Relaxed structures: La2PtN2

In La2PtN2, a fraction x of the Pt atoms was replaced by Pd. Every composition used one cell of 10 atoms with 2 of these sites, and the atoms and the lattice relaxed.

La2PtN2 (Fmmm), relaxed in r2SCAN (VASP):
{"group": "Fmmm", "cell": {"a": 5.287, "b": 5.288, "c": 12.768}, "sites": [["La", "8i", 0, 0, 0.3504], ["N", "8i", 0, 0, 0.1645], ["Pt", "4a", 0, 0, 0]]}

La2PtN2 (Fmmm), relaxed in PBEsol (VASP):
{"group": "Fmmm", "cell": {"a": 5.24, "b": 5.241, "c": 12.609}, "sites": [["La", "8i", 0, 0, 0.3509], ["N", "8i", 0, 0, 0.164], ["Pt", "4a", 0, 0, 0]]}

La2PtN2 (started in Fmmm), relaxed in vdW-DF3-opt2 (Quantum ESPRESSO):
{"group": "I4/mmm", "cell": {"a": 3.722, "c": 12.762}, "sites": [["La", "4e", 0, 0, 0.3508], ["N", "4e", 0, 0, 0.1643], ["Pt", "2a", 0, 0, 0]]}

La4PdPtN4 (Cmmm), relaxed in PBEsol (VASP):
{"group": "Cmmm", "cell": {"a": 5.23, "b": 12.647, "c": 5.231}, "sites": [["La", "4i", 0, 0.3508, 0], ["La", "4j", 0, 0.1496, 0.5], ["N", "4i", 0, 0.1648, 0], ["N", "4j", 0, 0.3361, 0.5], ["Pd", "2a", 0, 0, 0], ["Pt", "2c", 0, 0.5, 0.5]]}

La4PdPtN4 (Cmmm), relaxed in vdW-DF3-opt2 (Quantum ESPRESSO):
{"group": "Cmmm", "cell": {"a": 5.254, "b": 12.816, "c": 5.255}, "sites": [["La", "4i", 0, 0.3506, 0], ["La", "4j", 0, 0.1499, 0.5], ["N", "4i", 0, 0.1653, 0], ["N", "4j", 0, 0.336, 0.5], ["Pd", "2a", 0, 0, 0], ["Pt", "2c", 0, 0.5, 0.5]]}

La2PdN2 (I4/mmm), relaxed in vdW-DF3-opt2 (Quantum ESPRESSO):
{"group": "I4/mmm", "cell": {"a": 3.71, "c": 12.868}, "sites": [["La", "4e", 0, 0, 0.35], ["N", "4e", 0, 0, 0.1651], ["Pd", "2a", 0, 0, 0]]}
